Triclinic Zn5TeS2Se2 from first principles

Zn5TeS2Se2 was derived from Zn5S3Se2 (C2; itself made from ZnS by substitution) by replacing 33.3% of the S by Te in an ordered pattern.

The geometry is from PBEsol (our DFT code, 420 eV cutoff). Single-point runs followed with G0W0@PBEsol (VASP).

Computing times, on virtual CPUs of a shared Intel Xeon server
Method | k-points | One run
PBEsol (our DFT code) | 6×6×5 | 2.7 min on 4 CPUs
r2SCAN+D4 (our DFT code) | 6×6×5 | 75 s on 6 CPUs
HSE06 (VASP) | 3×3×3 | not given
G0W0@PBEsol (VASP) | 3×3×3 | not given
evGW0@PBEsol (VASP) | 2×2×2 | not given
One run is the wall time to compute the 10-atom cell from scratch, at fixed geometry with those k-points, plus any analysis of its bands, orbitals and charges, which differs between methods.

The G0W0@PBEsol gap is rough, as its basis and k-mesh aren't fully converged. Spin-orbit coupling is left out of the properties listed below, though the crystal holds Te. The formation energy's elemental references include the S8 molecule.

Property | PBEsol | G0W0@PBEsol
Band gap (eV) | 1.45 | 2.64
Formation energy (eV/atom) | −0.659 | n/a
Volume per atom (Å³) | 22.01 | n/a
Mean static permittivity | 10.3 | n/a

In PBEsol the gap is direct; the valence edge is mainly Se p, Te p and S p. The self-consistent evGW0@PBEsol in the program VASP gives a band gap of 2.77 eV. The machine-learned potential PET-MAD-S 1.6 disagrees on the formation energy, giving −0.854 eV/atom. The hybrid DD-RSH-CAM in our DFT code has no result, as it needs a permittivity, and no sound one was reached.

At 0 K, PBEsol finds no imaginary vibration at the zone centre. Its PBEsol energy of mixing from Zn5S3Se2 and Zn5Te3Se2 in the C2 structure is +13 meV/atom.

data_Zn5TeS2Se2
_symmetry_space_group_name_H-M 'P1'
_symmetry_Int_Tables_number 1
_cell_length_a 5.608
_cell_length_b 6.861
_cell_length_c 6.867
_cell_angle_alpha 80.42
_cell_angle_beta 65.92
_cell_angle_gamma 65.89
loop_
_atom_site_label
_atom_site_fract_x
_atom_site_fract_y
_atom_site_fract_z
Te1 0.5483 0.1 0.3038
S1 0.9537 0.8938 0.6996
S2 0.7425 0.5046 0.508
Zn1 0.0197 0.9941 0.9763
Zn2 0.3883 0.78 0.4152
Zn3 0.8027 0.6067 0.7884
Zn4 0.1605 0.4167 0.2072
Zn5 0.6282 0.2024 0.613
Se1 0.153 0.3049 0.8923
Se2 0.3531 0.6967 0.0963